UPdGe (P-62m)

This crystal was modelled from UPdGa (P-62m) by replacing Ga by Ge.

We optimised the atoms and lattice with plane-wave PBEsol in our DFT code, keeping the symmetry. We then ran the hybrid HSE06 (our DFT code) on the result.

Computing times, on virtual CPUs of a shared AMD EPYC server
Method | k-points | One run
PBEsol (our DFT code) | 6×6×8 | 2.9 min on 2 CPUs
r2SCAN (our DFT code) | 6×6×8 | 52 s on 8 CPUs
r2SCAN (VASP) | 6×6×8 | not given
HSE06 (our DFT code) | 6×6×8 | 7.1 min on 16 CPUs
One run is the wall time to compute the 9-atom cell from scratch, at fixed geometry with those k-points, plus any analysis of its bands, orbitals and charges, which differs between methods.

In compounds of U, Np and Pu the orbital moment opposes the spin and is usually the larger, so a spin moment doesn't compare with a measured moment. Several 5f metals to which DFT gives moments, such as δ-Pu and UAl2, really have no magnetic order. Spin-orbit coupling is strong in a 5f shell, and a method leaves it out unless its name or settings say otherwise. Spin-orbit coupling splits 5f bands by about 1 eV, so the gaps, masses and densities of states of a method without it are rough. PBEsol: Without a Hubbard U, the 5f levels lie too near the Fermi level, and PBEsol's volumes for magnetic 5f compounds are typically 4 to 5% below the measured ones. HSE06: A partly filled 5f shell can settle in one of several states, which need not be the lowest, nor the same in every cell. HSE06 tends to make a metal's bands too wide and its moments too large, so a GGA is often nearer to measurement. The density of states is a broadened average over interpolated bands, and can be 20% or more from the value at the Fermi level itself. Bulk UPdGe was computed with parallel spins. At its relaxed geometry under PBEsol, the lower of two antiparallel starts ends about 20 meV per magnetic atom higher, and no other order was tried.

Hexagonal, P-62m (No. 189), with a = 6.878 Å, c = 4.127 Å
Ge 3f (0, 0.2483, 0)
Pd 2c (1/3, 2/3, 0), 1b (0, 0, 1/2)
U 3g (0, 0.5766, 1/2)

Property | PBEsol | HSE06
Formation energy (eV/atom) | −0.266 | n/a
Spin moment per atom (μB) | 0.82 | 0.93
Volume per atom (Å³) | 18.78 | n/a
Density of states at E_F (states/eV per atom) | 2.02 | 0.51

It has no band gap in PBEsol, and the states at the Fermi level are mainly U f. It has none in HSE06 either. r2SCAN in our DFT code disagrees on the formation energy, giving −0.522 eV/atom. The machine-learned potential SevenNet-0 disagrees on the formation energy, giving −0.424 eV/atom.

At 0 K, the machine-learned potential SevenNet-0 finds it unstable, with imaginary vibration in a supercell of 18 atoms (down to 35i cm⁻¹).